Relaxed structures: Li2CSe3

The amount of B in Li2CSe3 was varied, by putting it in place of one C atom in cells of 36 and 24 atoms. In each cell the atoms and the lattice relaxed.

Li2CSe3 (P63/mcm), relaxed in r2SCAN (VASP):
{"group": "P6_3/mcm", "cell": {"a": 6.151, "c": 6.903}, "sites": [["C", "2a", 0, 0, 0.25], ["Li", "4d", "1/3", "2/3", 0], ["Se", "6g", 0, 0.3036, 0.25]]}

B substituting for C in Li2CSe3 (P63/mcm), 16.7% B, relaxed in r2SCAN (VASP):
{"group": "R3m", "cell": {"a": 10.675, "c": 20.772}, "sites": [["B", "3a", 0, 0, 0.2497], ["C", "3a", 0, 0, 0.0824], ["C", "3a", 0, 0, 0.4167], ["C", "3a", 0, 0, 0.5839], ["C", "3a", 0, 0, 0.7513], ["C", "3a", 0, 0, 0.9169], ["Li", "18c", 0.002, 0.3416, 0.9977], ["Li", "18c", 0.0033, 0.3409, 0.8352], ["Se", "9b", 0.1008, 0.2015, 0.5837], ["Se", "9b", 0.1009, 0.2018, 0.917], ["Se", "9b", 0.1056, 0.2111, 0.2496], ["Se", "9b", 0.2015, 0.1007, 0.4163], ["Se", "9b", 0.2017, 0.1008, 0.0824], ["Se", "9b", 0.2017, 0.1008, 0.7515]]}

B substituting for C in Li2CSe3 (P63/mcm), 16.7% B, relaxed in PBE (VASP):
{"group": "R3m", "cell": {"a": 10.712, "c": 21.029}, "sites": [["B", "3a", 0, 0, 0.2496], ["C", "3a", 0, 0, 0.0823], ["C", "3a", 0, 0, 0.4165], ["C", "3a", 0, 0, 0.5837], ["C", "3a", 0, 0, 0.7513], ["C", "3a", 0, 0, 0.9168], ["Li", "18c", 0.0016, 0.3407, 0.9979], ["Li", "18c", 0.0024, 0.3404, 0.8353], ["Se", "9b", 0.1012, 0.2023, 0.5836], ["Se", "9b", 0.1013, 0.2026, 0.9168], ["Se", "9b", 0.1058, 0.2117, 0.2497], ["Se", "9b", 0.2023, 0.1012, 0.4161], ["Se", "9b", 0.2025, 0.1012, 0.0824], ["Se", "9b", 0.2025, 0.1013, 0.7515]]}

B substituting for C in Li2CSe3 (P63/mcm), 25% B, relaxed in r2SCAN (VASP):
{"group": "P-62m", "cell": {"a": 6.157, "c": 13.897}, "sites": [["B", "1a", 0, 0, 0], ["C", "1b", 0, 0, 0.5], ["C", "2e", 0, 0, 0.2523], ["Li", "4h", "1/3", "2/3", 0.1194], ["Li", "4h", "1/3", "2/3", 0.3729], ["Se", "3f", 0, 0.6829, 0], ["Se", "3g", 0, 0.6968, 0.5], ["Se", "6i", 0, 0.3026, 0.2505]]}

B substituting for C in Li2CSe3 (P63/mcm), 25% B, relaxed in PBE (VASP):
{"group": "P-62m", "cell": {"a": 6.173, "c": 14.058}, "sites": [["B", "1a", 0, 0, 0], ["C", "1b", 0, 0, 0.5], ["C", "2e", 0, 0, 0.2525], ["Li", "4h", "1/3", "2/3", 0.1193], ["Li", "4h", "1/3", "2/3", 0.374], ["Se", "3f", 0, 0.6819, 0], ["Se", "3g", 0, 0.6954, 0.5], ["Se", "6i", 0, 0.304, 0.2508]]}
